Crystal record: Ni2PSb2Cl (P21)

This crystal was modelled from Pd2PSb2Br (P21; itself made from PdSbSe by substitution) by replacing Br by Cl, then replacing Pd by Ni.

Structure relaxed by r2SCAN in the program VASP. Relaxed separately: PBEsol (VASP) and the machine-learned potential PET-OMat-S.

Computing times, on virtual CPUs of a shared Intel Xeon server
Method | k-points | One run
r2SCAN (VASP) | 6×6×6 | not given
r2SCAN (GPAW) | 6×6×6 | 16 min on 8 CPUs
PBEsol (VASP) | 6×6×6 | not given
PET-OMat-S | n/a | under 1 s on 1 CPU
One run is the wall time to compute the 12-atom cell from scratch, at fixed geometry with those k-points, plus any analysis of its bands, orbitals and charges, which differs between methods.

The properties listed below are for a state with no moment on Ni. The formation energy's elemental references include orthorhombic P. The density of states is a broadened average over interpolated bands, and can be 20% or more from the value at the Fermi level itself.

The crystal is monoclinic (P21). Its primitive cell in fractional coordinates:
a, b, c = 6.074, 5.899, 6.119 Å; α, β, γ = 90°, 97.66°, 90°
P 0.1349 0.6331 0.6146
P 0.8651 0.1331 0.3854
Cl 0.4098 0.3755 0.084
Cl 0.5902 0.8755 0.916
Ni 0.7472 0.2347 0.0132
Ni 0.2079 0.28 0.5028
Ni 0.2528 0.7347 0.9868
Ni 0.7921 0.78 0.4972
Sb 0.9412 0.5839 0.1763
Sb 0.3734 0.8927 0.3948
Sb 0.0588 0.0839 0.8237
Sb 0.6266 0.3927 0.6052

At 0 K, PET-OMat-S finds no imaginary vibration at the zone centre.

Method | Formation energy (eV/atom) | Volume per atom (Å³) | Bulk modulus (GPa) | Density of states within 0.4 eV of E_F (states/eV per atom)
r2SCAN | −0.254 | 18.11 | n/a | 0.35
PBEsol | −0.288 | 17.44 | n/a | 0.38
PET-OMat-S | −0.250 | 18.29 | 80 | n/a

It has no band gap in r2SCAN.